Relaxed structures: VRu2Ni

In VRu2Ni, a fraction x of the V atoms was replaced by Ti. Every composition used one cell of 16 atoms with 4 of these sites, and the atoms and the lattice relaxed.

VRu2Ni (P4/mmm), relaxed in r2SCAN:
{"group": "P4/mmm", "cell": {"a": 3.758, "c": 3.56}, "sites": [["Ni", "1c", 0.5, 0.5, 0], ["Ru", "2e", 0, 0.5, 0.5], ["V", "1a", 0, 0, 0]]}

VRu2Ni (P4/mmm), relaxed in PBEsol:
{"group": "P4/mmm", "cell": {"a": 3.73, "c": 3.567}, "sites": [["Ni", "1c", 0.5, 0.5, 0], ["Ru", "2e", 0, 0.5, 0.5], ["V", "1a", 0, 0, 0]]}

VRu2Ni (P4/mmm), relaxed in r2SCAN+rVV10:
{"group": "P4/mmm", "cell": {"a": 3.748, "c": 3.55}, "sites": [["Ni", "1c", 0.5, 0.5, 0], ["Ru", "2e", 0, 0.5, 0.5], ["V", "1a", 0, 0, 0]]}

VRu2Ni (P4/mmm), relaxed in HSE06:
{"group": "P4/mmm", "cell": {"a": 3.755, "c": 3.51}, "sites": [["Ni", "1c", 0.5, 0.5, 0], ["Ru", "2e", 0, 0.5, 0.5], ["V", "1a", 0, 0, 0]]}

TiV3Ru8Ni4 (I4/mmm), relaxed in PBEsol:
{"group": "I4/mmm", "cell": {"a": 7.471, "c": 7.192}, "sites": [["Ni", "8h", 0.2497, 0.2497, 0.5], ["Ru", "16n", 0, 0.2531, 0.2539], ["Ti", "2a", 0, 0, 0], ["V", "2b", 0, 0, 0.5], ["V", "4c", 0, 0.5, 0]]}

TiV3Ru8Ni4 (I4/mmm), relaxed in r2SCAN+rVV10:
{"group": "I4/mmm", "cell": {"a": 7.506, "c": 7.16}, "sites": [["Ni", "8h", 0.2496, 0.2496, 0], ["Ru", "16n", 0, 0.2532, 0.2545], ["Ti", "2a", 0, 0, 0], ["V", "2b", 0, 0, 0.5], ["V", "4c", 0, 0.5, 0]]}

TiV3Ru8Ni4 (I4/mmm), relaxed in HSE06:
{"group": "I4/mmm", "cell": {"a": 7.515, "c": 7.093}, "sites": [["Ni", "8h", 0.2482, 0.2482, 0], ["Ru", "16n", 0, 0.2539, 0.2555], ["Ti", "2a", 0, 0, 0], ["V", "2b", 0, 0, 0.5], ["V", "4c", 0, 0.5, 0]]}

TiVRu4Ni2 (Cmmm), relaxed in r2SCAN:
{"group": "Cmmm", "cell": {"a": 7.242, "b": 7.533, "c": 3.767}, "sites": [["Ni", "4j", 0, 0.2485, 0.5], ["Ru", "4e", 0.25, 0.25, 0], ["Ru", "4h", 0.2397, 0.5, 0.5], ["Ti", "2a", 0, 0, 0], ["V", "2b", 0, 0.5, 0]]}

TiVRu4Ni2 (Cmmm), relaxed in PBEsol:
{"group": "Cmmm", "cell": {"a": 7.247, "b": 7.481, "c": 3.738}, "sites": [["Ni", "4j", 0, 0.2502, 0.5], ["Ru", "4e", 0.25, 0.25, 0], ["Ru", "4h", 0.2414, 0.5, 0.5], ["Ti", "2a", 0, 0, 0], ["V", "2b", 0, 0.5, 0]]}

TiVRu4Ni2 (Cmmm), relaxed in r2SCAN+rVV10:
{"group": "Cmmm", "cell": {"a": 7.219, "b": 7.513, "c": 3.757}, "sites": [["Ni", "4j", 0, 0.2486, 0.5], ["Ru", "4e", 0.25, 0.25, 0], ["Ru", "4h", 0.2399, 0.5, 0.5], ["Ti", "2a", 0, 0, 0], ["V", "2b", 0, 0.5, 0]]}

TiVRu4Ni2 (Cmmm), relaxed in HSE06:
{"group": "Cmmm", "cell": {"a": 7.161, "b": 7.51, "c": 3.765}, "sites": [["Ni", "4j", 0, 0.2448, 0.5], ["Ru", "4e", 0.25, 0.25, 0], ["Ru", "4h", 0.2367, 0.5, 0.5], ["Ti", "2a", 0, 0, 0], ["V", "2b", 0, 0.5, 0]]}

Ti3VRu8Ni4 (I4/mmm), relaxed in PBEsol:
{"group": "I4/mmm", "cell": {"a": 7.496, "c": 7.29}, "sites": [["Ni", "8h", 0.2498, 0.2498, 0.5], ["Ru", "16n", 0, 0.2471, 0.2545], ["Ti", "2a", 0, 0, 0], ["Ti", "4c", 0, 0.5, 0], ["V", "2b", 0, 0, 0.5]]}

Ti3VRu8Ni4 (I4/mmm), relaxed in r2SCAN+rVV10:
{"group": "I4/mmm", "cell": {"a": 7.531, "c": 7.265}, "sites": [["Ni", "8h", 0.2493, 0.2493, 0], ["Ru", "16n", 0, 0.247, 0.2554], ["Ti", "2a", 0, 0, 0], ["Ti", "4c", 0, 0.5, 0], ["V", "2b", 0, 0, 0.5]]}

Ti3VRu8Ni4 (I4/mmm), relaxed in HSE06:
{"group": "I4/mmm", "cell": {"a": 7.541, "c": 7.208}, "sites": [["Ni", "8h", 0.2469, 0.2469, 0], ["Ru", "16n", 0, 0.246, 0.258], ["Ti", "2a", 0, 0, 0], ["Ti", "4c", 0, 0.5, 0], ["V", "2b", 0, 0, 0.5]]}

TiRu2Ni (P4/mmm), relaxed in r2SCAN+rVV10:
{"group": "P4/mmm", "cell": {"a": 3.771, "c": 3.659}, "sites": [["Ni", "1c", 0.5, 0.5, 0], ["Ru", "2e", 0, 0.5, 0.5], ["Ti", "1a", 0, 0, 0]]}

TiRu2Ni (P4/mmm), relaxed in HSE06:
{"group": "P4/mmm", "cell": {"a": 3.767, "c": 3.648}, "sites": [["Ni", "1c", 0.5, 0.5, 0], ["Ru", "2e", 0, 0.5, 0.5], ["Ti", "1a", 0, 0, 0]]}
